Relaxed structures: BaAg2BSe4

One point defect at a time was put into BaAg2BSe4: B vacancy; Ag vacancy. The perfect cell has 32 atoms. Its lattice was held, and the atoms relaxed.

BaAg2BSe4 (I-42m), relaxed in r2SCAN+rVV10:
{"group": "I-42m", "cell": {"a": 6.852, "c": 7.866}, "sites": [["Ag", "4d", 0, 0.5, 0.25], ["B", "2b", 0, 0, 0.5], ["Ba", "2a", 0, 0, 0], ["Se", "8i", 0.1794, 0.1794, 0.3596]]}

A neutral B vacancy in BaAg2BSe4 (I-42m), 32-atom cell, relaxed in r2SCAN:
{"group": "I-4m2", "cell": {"a": 9.72, "c": 15.968}, "sites": [["Ag", "16j", 0.2445, 0.2532, 0.1217], ["B", "2b", 0, 0, 0.5], ["B", "2c", 0, 0.5, 0.25], ["B", "2d", 0, 0.5, 0.75], ["Ba", "4e", 0, 0, 0.2441], ["Ba", "4f", 0, 0.5, 0.5015], ["Se", "8i", 0, 0.1774, 0.572], ["Se", "8i", 0, 0.1797, 0.0644], ["Se", "8i", 0, 0.3207, 0.8207], ["Se", "8i", 0, 0.3225, 0.3202]]}

A neutral B vacancy in BaAg2BSe4 (I-42m), 32-atom cell, relaxed in PBEsol:
{"group": "I-4m2", "cell": {"a": 9.605, "c": 15.633}, "sites": [["Ag", "16j", 0.2442, 0.2525, 0.1207], ["B", "2b", 0, 0, 0.5], ["B", "2c", 0, 0.5, 0.25], ["B", "2d", 0, 0.5, 0.75], ["Ba", "4e", 0, 0, 0.244], ["Ba", "4f", 0, 0.5, 0.501], ["Se", "8i", 0, 0.1765, 0.0612], ["Se", "8i", 0, 0.1791, 0.5724], ["Se", "8i", 0, 0.3188, 0.8213], ["Se", "8i", 0, 0.3207, 0.3208]]}

A neutral B vacancy in BaAg2BSe4 (I-42m), 32-atom cell, relaxed in r2SCAN+rVV10:
{"group": "I-4m2", "cell": {"a": 9.69, "c": 15.732}, "sites": [["Ag", "16j", 0.2443, 0.2528, 0.1211], ["B", "2b", 0, 0, 0.5], ["B", "2c", 0, 0.5, 0.25], ["B", "2d", 0, 0.5, 0.75], ["Ba", "4e", 0, 0, 0.2439], ["Ba", "4f", 0, 0.5, 0.5017], ["Se", "8i", 0, 0.1783, 0.5722], ["Se", "8i", 0, 0.1786, 0.0616], ["Se", "8i", 0, 0.3194, 0.8207], ["Se", "8i", 0, 0.3216, 0.3205]]}

A neutral Ag vacancy in BaAg2BSe4 (I-42m), 32-atom cell, relaxed in r2SCAN:
{"group": "I-4", "cell": {"a": 9.72, "c": 15.968}, "sites": [["Ag", "2a", 0, 0, 0], ["Ag", "2c", 0, 0.5, 0.25], ["Ag", "2d", 0, 0.5, 0.75], ["Ag", "4e", 0, 0, 0.2499], ["Ag", "4f", 0, 0.5, 0.5233], ["B", "8g", 0.2448, 0.7493, 0.8769], ["Ba", "8g", 0.2435, 0.2462, 0.3758], ["Se", "8g", 0.0669, 0.7528, 0.8059], ["Se", "8g", 0.07, 0.2507, 0.0533], ["Se", "8g", 0.0731, 0.2485, 0.5539], ["Se", "8g", 0.0767, 0.7485, 0.3052]]}

A neutral Ag vacancy in BaAg2BSe4 (I-42m), 32-atom cell, relaxed in PBEsol:
{"group": "I-4", "cell": {"a": 9.605, "c": 15.633}, "sites": [["Ag", "2a", 0, 0, 0], ["Ag", "2c", 0, 0.5, 0.25], ["Ag", "2d", 0, 0.5, 0.75], ["Ag", "4e", 0, 0, 0.2489], ["Ag", "4f", 0, 0.5, 0.5247], ["B", "8g", 0.2463, 0.7488, 0.8779], ["Ba", "8g", 0.2451, 0.2468, 0.3749], ["Se", "8g", 0.0663, 0.7522, 0.8067], ["Se", "8g", 0.0681, 0.2518, 0.0524], ["Se", "8g", 0.0706, 0.2465, 0.5522], ["Se", "8g", 0.0738, 0.749, 0.3055]]}

A neutral Ag vacancy in BaAg2BSe4 (I-42m), 32-atom cell, relaxed in r2SCAN+rVV10:
{"group": "I-4", "cell": {"a": 9.69, "c": 15.732}, "sites": [["Ag", "2a", 0, 0, 0], ["Ag", "2c", 0, 0.5, 0.25], ["Ag", "2d", 0, 0.5, 0.75], ["Ag", "4e", 0, 0, 0.2493], ["Ag", "4f", 0, 0.5, 0.5244], ["B", "8g", 0.246, 0.749, 0.8773], ["Ba", "8g", 0.2442, 0.2465, 0.3754], ["Se", "8g", 0.0667, 0.7524, 0.8065], ["Se", "8g", 0.0689, 0.2516, 0.0529], ["Se", "8g", 0.0716, 0.2467, 0.5533], ["Se", "8g", 0.0749, 0.7488, 0.3051]]}
